Relaxed structures: BaNiO3

In BaNiO3, a fraction x of the Ni atoms was replaced by Pt. Every composition used one cell of 10 atoms with 2 of these sites, and the atoms and the lattice relaxed.

BaPtO3 (P63mc), relaxed in PBEsol (Quantum ESPRESSO):
{"group": "P6_3mc", "cell": {"a": 5.651, "c": 5.575}, "sites": [["Ba", "2b", "1/3", "2/3", 0.0942], ["O", "6c", 0.1506, 0.3012, 0.4651], ["Pt", "2a", 0, 0, 0.2166]]}
